Computed properties of TiCu2Al (Pm-3m)

TiCu2Al was derived from TiCu2Al (Fm-3m) by rearranging the Al and Ti atoms into a pattern of space group Pm-3m.

Structure relaxed by r2SCAN in the program VASP. Also run on that structure: BEEF-vdW (VASP). Relaxed separately: PBEsol (VASP) and the machine-learned potential SevenNet-l3i5.

Computing times, on virtual CPUs of a shared AMD EPYC server
Method | k-points | One run
r2SCAN (VASP) | 5×5×5 | not given
r2SCAN (GPAW) | 5×5×5 | 11 min on 8 CPUs
PBEsol (VASP) | 5×5×5 | not given
BEEF-vdW (VASP) | 5×5×5 | not given
SevenNet-l3i5 | n/a | under 1 s on 1 CPU
PBEsol+DMFT (w2dynamics) | 6×6×6 | not given
One run is the wall time to compute the 16-atom cell from scratch, at fixed geometry with those k-points, plus any analysis of its bands, orbitals and charges, which differs between methods. DMFT's k-points and times are for primitive cells, which can have fewer atoms, and one run covers its bands and all the iterations of its loop.

r2SCAN tends to overstate a metal's moments. BEEF-vdW is a GGA with nonlocal correlation for dispersion forces, fitted with surface chemistry in mind. The density of states is a broadened average over interpolated bands, and can be 20% or more from the value at the Fermi level itself. The spins were started parallel, and another order may lie lower.

The crystal is cubic, Pm-3m (No. 221), with a = 6.014 Å. Its sites are Al 3c (0, 1/2, 1/2), 1b (1/2, 1/2, 1/2); Ti 1a (0, 0, 0), 3d (0, 0, 1/2); Cu 8g (0.261, 0.261, 0.261).

Property | r2SCAN | PBEsol | SevenNet-l3i5 | BEEF-vdW
Formation energy (eV/atom) | −0.239 | −0.210 | −0.236 | n/a
Spin moment per atom (μB) | 0.24 | 0.15 | n/a | 0.18
Volume per atom (Å³) | 13.59 | 13.40 | 13.85 | n/a
Bulk modulus (GPa) | n/a | n/a | 119 | n/a
Density of states within 0.4 eV of E_F (states/eV per atom) | 0.48 | 0.67 | n/a | 0.64

It has no band gap in r2SCAN. Dynamical mean-field theory (PBEsol+DMFT in w2dynamics; U = 3.7 eV and J = 0.57 eV on Ti d) describes the paramagnet at 600 K. Such results depend on U and J. The paramagnet is a metal whose quasiparticles are damped, so its mass enhancement is rough. It has a mass enhancement of 1.5 and unscreened d moments of up to 0.9 μB.

A sample of this composition has been made, with a cell that fits Fm-3m (quoted by Guo et al., 2024).

At 0 K, SevenNet-l3i5 finds it unstable, with imaginary vibration at the zone centre (down to 37i cm⁻¹). In r2SCAN another ordering, of space group Fm-3m, lies 95 meV/atom lower.